Relaxed structures: Ba2Ti2N3F3

In Ba2Ti2N3F3, every Ti atom was replaced by Zr, Sn or Hf. Each began in the structure of Ba2Ti2N3F3, and the atoms and the lattice relaxed within its symmetry.

Ba2Ti2N3F3 (Cm), relaxed in PBE (VASP):
{"group": "Cm", "cell": {"a": 5.811, "b": 5.822, "c": 8.975, "beta": 90.4}, "sites": [["Ba", "2a", 0.0025, 0, 0.471], ["Ba", "2a", 0.0048, 0, 0.0464], ["F", "2a", 0.0063, 0.5, 0.9522], ["F", "4b", 0.2553, 0.2507, 0.7442], ["N", "2a", 0.001, 0.5, 0.5165], ["N", "4b", 0.2695, 0.246, 0.2509], ["Ti", "2a", 0.0046, 0.5, 0.7126], ["Ti", "2a", 0.4889, 0, 0.2822]]}

Ba2Zr2N3F3 (Cm), held on the lattice of Ba2Ti2N3F3, relaxed in PBE (VASP):
{"group": "Cm", "cell": {"a": 5.811, "b": 5.821, "c": 8.974, "beta": 90.4}, "sites": [["Ba", "2a", 0.0044, 0, 0.0413], ["Ba", "2a", 0.0069, 0, 0.4554], ["F", "2a", 0.0055, 0.5, 0.9721], ["F", "4b", 0.2555, 0.2494, 0.7671], ["N", "2a", 0.0066, 0.5, 0.5147], ["N", "4b", 0.2558, 0.2501, 0.2293], ["Zr", "2a", 0.0059, 0.5, 0.7257], ["Zr", "2a", 0.0059, 0.5, 0.2693]]}
